Relaxed structures: Pb4SnS4Se

One point defect at a time was put into Pb4SnS4Se: Pb vacancy (next to 6 S); Sn-on-Pb antisite (next to 6 S); O interstitial. The perfect cell has 30 atoms. Its lattice was held, and the atoms relaxed.

Pb4SnS4Se (C2/m), relaxed in r2SCAN (our DFT code):
{"group": "C2/m", "cell": {"a": 7.328, "b": 4.231, "c": 17.444, "beta": 98.05}, "sites": [["Pb", "4i", 0.1019, 0.5, 0.8061], ["Pb", "4i", 0.2022, 0, 0.607], ["S", "4i", 0.0978, 0, 0.2935], ["S", "4i", 0.1979, 0.5, 0.0938], ["Se", "2d", 0, 0.5, 0.5], ["Sn", "2a", 0, 0, 0]]}

Pb4SnS4Se (C2/m), relaxed in PBEsol (our DFT code):
{"group": "C2/m", "cell": {"a": 7.237, "b": 4.178, "c": 17.231, "beta": 98.05}, "sites": [["Pb", "4i", 0.1021, 0.5, 0.8063], ["Pb", "4i", 0.2023, 0, 0.6074], ["S", "4i", 0.0976, 0, 0.2931], ["S", "4i", 0.1975, 0.5, 0.0933], ["Se", "2d", 0, 0.5, 0.5], ["Sn", "2a", 0, 0, 0]]}

Pb4SnS4Se (C2/m), relaxed in LDA (CP2K):
{"group": "C2/m", "cell": {"a": 7.133, "b": 4.118, "c": 16.981, "beta": 98.05}, "sites": [["Pb", "4i", 0.1018, 0.5, 0.8052], ["Pb", "4i", 0.2022, 0, 0.6069], ["S", "4i", 0.0978, 0, 0.2938], ["S", "4i", 0.1979, 0.5, 0.0945], ["Se", "2d", 0, 0.5, 0.5], ["Sn", "2a", 0, 0, 0]]}

A neutral Pb vacancy (next to 6 S) in Pb4SnS4Se (C2/m), 30-atom cell, relaxed in r2SCAN (our DFT code):
29
Lattice="0 7.3279 0 6.3461 3.6639 0 -2.1154 -1.2213 -17.2721" pbc="T T T"
Sn 0.09 2.495 -17.195
Sn 2.107 6.112 -17.224
Sn 4.231 9.761 -17.224
S 0.151 7.156 -15.804
S 4.158 7.544 -15.804
S 2.086 3.647 -15.74
Pb 2.11 1.235 -13.92
Pb 0.009 4.873 -13.92
S 1.978 6.168 -12.196
S 4.215 9.621 -12.196
S 0.093 2.496 -12.146
Pb -0.036 0.015 -10.632
Pb 2.128 3.671 -10.617
Pb 4.226 7.289 -10.632
Se -0.009 4.882 -8.633
Se 2.108 8.543 -8.633
Se 4.208 4.872 -8.485
Pb 0.002 2.444 -6.853
Pb 4.201 2.441 -6.876
Pb 2.099 6.082 -6.876
S 2.102 3.656 -5.03
S -0.013 0.042 -4.927
S 4.26 7.296 -4.927
Pb 2.069 1.258 -3.356
Pb 0.008 4.827 -3.356
Pb 4.26 4.902 -3.394
S -0.048 2.415 -1.633
S 2.093 6.25 -1.417
S 4.344 9.679 -1.417

A neutral Pb vacancy (next to 6 S) in Pb4SnS4Se (C2/m), 30-atom cell, relaxed in PBEsol (our DFT code):
29
Lattice="0 7.2371 0 6.2675 3.6186 0 -2.0892 -1.2062 -17.0609" pbc="T T T"
Sn 0.038 2.434 -16.989
Sn 4.166 2.433 -17.002
Sn 2.101 6.01 -17.002
S 0.128 7.093 -15.599
S 4.117 7.42 -15.599
S 2.058 3.601 -15.526
Pb 2.072 1.215 -13.743
Pb -0.001 4.805 -13.743
S 1.966 6.084 -12.053
S 4.163 9.516 -12.053
S 0.089 2.464 -12.018
Pb -0.044 0.015 -10.473
Pb 2.111 3.631 -10.466
Pb 4.169 7.192 -10.473
Se -0.009 4.825 -8.542
Se 2.085 8.435 -8.542
Se 4.17 4.82 -8.408
Pb 4.165 2.41 -6.755
Pb 2.081 6.02 -6.755
Pb 0.002 2.414 -6.744
S 2.098 3.623 -4.968
S -0.011 0.029 -4.914
S 4.198 7.213 -4.914
Pb 2.076 1.231 -3.295
Pb 0.015 4.8 -3.295
Pb 4.186 4.829 -3.321
S -0.004 2.41 -1.626
S 2.069 6.12 -1.464
S 4.245 9.587 -1.464

A neutral Pb vacancy (next to 6 S) in Pb4SnS4Se (C2/m), 30-atom cell, relaxed in LDA (CP2K):
29
Lattice="0 7.1334 0 6.1777 3.5667 0 -2.0592 -1.1889 -16.8141" pbc="T T T"
Sn 4.108 2.384 -16.756
Sn 2.059 5.932 -16.756
Sn 0.024 2.392 -16.742
S 1.982 3.522 -15.264
S 0.129 7.017 -15.321
S 4.083 7.303 -15.321
Pb 2.058 1.192 -13.538
Pb 0.003 4.753 -13.538
S 1.954 5.993 -11.853
S 4.108 9.396 -11.853
S 0.085 2.427 -11.849
Pb -0.023 0.012 -10.313
Pb 2.067 3.571 -10.309
Pb 4.117 7.108 -10.313
Se -0.007 4.762 -8.414
Se 2.062 8.313 -8.414
Se 4.112 4.752 -8.287
Pb -0.001 2.377 -6.651
Pb 4.109 2.38 -6.669
Pb 2.056 5.935 -6.669
S -0.015 0.033 -4.869
S 2.069 3.572 -4.898
S 4.139 7.103 -4.869
Pb 2.041 1.206 -3.272
Pb 0.006 4.732 -3.272
Pb 4.128 4.761 -3.288
S 0.018 2.388 -1.644
S 2.035 5.998 -1.468
S 4.153 9.463 -1.468

A neutral Sn-on-Pb antisite (next to 6 S) in Pb4SnS4Se (C2/m), 30-atom cell, relaxed in r2SCAN (our DFT code) (doubtful: the cells may differ in a second way, such as a distortion that only some of them made, so their differences needn't come from the stated change):
30
Lattice="0 7.3279 0 6.3461 3.6639 0 -2.1154 -1.2213 -17.2721" pbc="T T T"
Sn -0.184 2.336 -17.225
S -0.069 0.123 -15.567
S 2.241 3.736 -15.578
S 4.303 7.207 -15.567
Sn 4.174 4.852 -14.03
Pb 2.063 1.206 -13.918
Pb -0.039 4.848 -13.918
S 0.101 2.501 -12.18
S 2.116 6.164 -12.174
S 4.28 9.742 -12.174
Pb 2.127 3.671 -10.531
Pb -0.006 7.316 -10.539
Pb 4.218 7.328 -10.539
Se 2.153 1.253 -8.633
Se 0.046 4.902 -8.633
Se 4.279 4.913 -8.578
Pb 0.001 2.443 -6.837
Pb 4.225 2.451 -6.839
Pb 2.12 6.097 -6.839
S 2.176 3.699 -5.075
S 0.038 7.341 -5.02
S 4.261 7.354 -5.02
Pb 4.167 4.848 -3.394
Pb -0.036 4.892 -3.396
Pb 2.103 8.515 -3.396
S 2.16 6.193 -1.616
S 4.328 9.766 -1.616
S -0.021 2.431 -1.504
Sn 6.234 3.617 -0.054
Sn 4.134 7.254 -0.054

A neutral Sn-on-Pb antisite (next to 6 S) in Pb4SnS4Se (C2/m), 30-atom cell, relaxed in PBEsol (our DFT code):
30
Lattice="0 7.2371 0 6.2675 3.6186 0 -2.0892 -1.2062 -17.0609" pbc="T T T"
Sn 0.001 2.413 -17.04
Sn 2.088 6.032 -17.042
Sn 4.179 9.648 -17.042
S -0.035 0.021 -15.436
S 2.128 3.641 -15.437
S 4.179 7.196 -15.436
Pb 2.088 1.207 -13.76
Pb 0 4.823 -13.76
Sn 4.177 4.824 -13.755
S -0.036 2.391 -12.091
S 4.181 2.457 -12.093
S 2.129 6.011 -12.093
Pb 2.08 3.613 -10.383
Pb 0.007 7.231 -10.381
Pb 4.176 7.246 -10.381
Se 4.18 4.826 -8.559
Se 2.089 1.207 -8.537
Se 0.001 4.824 -8.537
Pb -0.002 2.411 -6.705
Pb 4.178 2.415 -6.706
Pb 2.091 6.03 -6.706
S 2.088 3.618 -5
S 0.002 7.233 -5
S 4.176 7.241 -5
Pb 0 4.826 -3.298
Pb 4.177 4.824 -3.299
Pb 2.091 8.443 -3.298
S -0.003 2.411 -1.565
S 4.177 2.412 -1.583
S 2.088 6.03 -1.583

A neutral Sn-on-Pb antisite (next to 6 S) in Pb4SnS4Se (C2/m), 30-atom cell, relaxed in LDA (CP2K):
30
Lattice="0 7.1334 0 6.1777 3.5667 0 -2.0592 -1.1889 -16.8141" pbc="T T T"
Sn 2.021 5.931 -16.811
Sn 4.088 9.484 -16.811
S -0.012 0.022 -15.192
S 2.119 3.601 -15.176
S 4.131 7.112 -15.192
Pb 2.035 1.177 -13.551
Pb -0.023 4.74 -13.551
Sn 4.087 4.737 -13.557
S -0.002 2.377 -11.875
S 4.136 2.427 -11.891
S 2.11 5.935 -11.891
Pb 2.039 3.555 -10.231
Pb -0.003 7.124 -10.23
Pb 4.109 7.136 -10.23
Se 2.076 1.199 -8.401
Se 0.017 4.765 -8.401
Se 4.14 4.768 -8.417
Pb -0.01 2.372 -6.628
Pb 4.112 2.376 -6.628
Pb 2.054 5.939 -6.628
S 2.081 3.579 -4.925
S 0.019 7.142 -4.929
S 4.135 7.145 -4.929
Pb -0.017 4.747 -3.283
Pb 4.1 4.745 -3.283
Pb 2.043 8.312 -3.283
S 0.026 2.393 -1.555
S 4.132 2.387 -1.57
S 2.074 5.951 -1.57
Sn 2.019 3.544 -0.001

A neutral O interstitial in Pb4SnS4Se (C2/m), 30-atom cell, relaxed in r2SCAN (our DFT code) (doubtful: the cells may differ in a second way, such as a distortion that only some of them made, so their differences needn't come from the stated change):
31
Lattice="0 7.3279 0 6.3461 3.6639 0 -2.1154 -1.2213 -17.2721" pbc="T T T"
Sn -2.047 6.143 -17.147
S 2.222 3.547 -15.724
S 4.186 7.474 -15.724
S -0.133 7.248 -15.641
Pb 0.192 4.831 -13.922
Pb 4.283 5.073 -13.922
Pb 2.012 8.486 -13.938
S 4.258 9.783 -12.707
S -0.028 2.439 -12.163
S 2.101 6.079 -12.163
O 4.192 9.745 -11.051
Pb 2.108 3.662 -10.319
Pb -0.006 7.321 -10.342
Pb 4.228 7.317 -10.319
Se -0.012 4.866 -8.553
Se 4.211 4.88 -8.553
Se 2.061 8.515 -8.545
Pb 0.003 2.436 -6.67
Pb 2.114 6.108 -6.67
Pb 4.239 9.772 -6.681
S -0.019 7.314 -5.127
S 2.092 3.623 -4.997
S 4.186 7.324 -4.997
Pb 0.067 4.913 -3.284
Pb 4.291 4.925 -3.284
Pb 2.119 8.548 -3.279
S -0.048 2.589 -1.647
S 2.221 5.987 -1.647
S 4.109 9.697 -1.628
Sn 2.245 3.726 -0.032
Sn 4.352 7.404 -0.032

A neutral O interstitial in Pb4SnS4Se (C2/m), 30-atom cell, relaxed in PBEsol (our DFT code):
31
Lattice="0 7.2371 0 6.2675 3.6186 0 -2.0892 -1.2062 -17.0609" pbc="T T T"
Sn -2.07 6.039 -17.021
S 2.178 3.565 -15.524
S -0.084 7.185 -15.517
S 4.179 7.336 -15.524
Pb 0.153 4.748 -13.77
Pb 4.191 4.991 -13.77
Pb 1.958 8.365 -13.774
S 4.184 9.649 -12.559
S 0.002 2.41 -12.018
S 2.091 6.029 -12.018
O 4.184 9.65 -10.901
Pb 2.08 3.63 -10.209
Pb 0.025 7.248 -10.214
Pb 4.186 7.219 -10.209
Se 0.017 4.815 -8.437
Se 4.182 4.84 -8.437
Se 2.074 8.432 -8.435
Pb 0.01 2.416 -6.581
Pb 2.1 6.033 -6.581
Pb 4.187 9.652 -6.595
S -0.008 7.229 -4.997
S 2.098 3.61 -4.947
S 4.178 7.244 -4.947
Pb 0.015 4.841 -3.238
Pb 4.203 4.825 -3.238
Pb 2.091 8.441 -3.238
S -0.001 2.475 -1.606
S 2.146 5.994 -1.606
S 4.124 9.615 -1.605
Sn 2.111 3.629 -0.002
Sn 4.201 7.246 -0.002

A neutral O interstitial in Pb4SnS4Se (C2/m), 30-atom cell, relaxed in LDA (CP2K):
31
Lattice="0 7.1334 0 6.1777 3.5667 0 -2.0592 -1.1889 -16.8141" pbc="T T T"
Sn 0.035 2.393 -16.798
Sn -2.031 5.957 -16.776
Sn 2.093 5.963 -16.798
S 2.132 3.513 -15.3
S -0.075 7.087 -15.289
S 4.111 7.219 -15.3
Pb 0.162 4.68 -13.542
Pb 4.137 4.928 -13.542
Pb 1.934 8.247 -13.543
S 4.13 9.515 -12.401
S -0.007 2.375 -11.85
S 2.056 5.935 -11.85
O 4.12 9.509 -10.746
Pb 2.062 3.574 -10.035
Pb 0.018 7.141 -10.044
Pb 4.129 7.127 -10.035
Se 0.007 4.744 -8.322
Se 4.114 4.763 -8.322
Se 2.041 8.308 -8.318
Pb 0.014 2.381 -6.477
Pb 2.072 5.95 -6.477
Pb 4.132 9.516 -6.491
S 2.058 3.555 -4.901
S -0.013 7.123 -4.935
S 4.11 7.133 -4.901
Pb 0.024 4.768 -3.196
Pb 4.144 4.765 -3.196
Pb 2.073 8.327 -3.195
S -0.01 2.418 -1.614
S 2.091 5.911 -1.614
S 4.075 9.483 -1.609
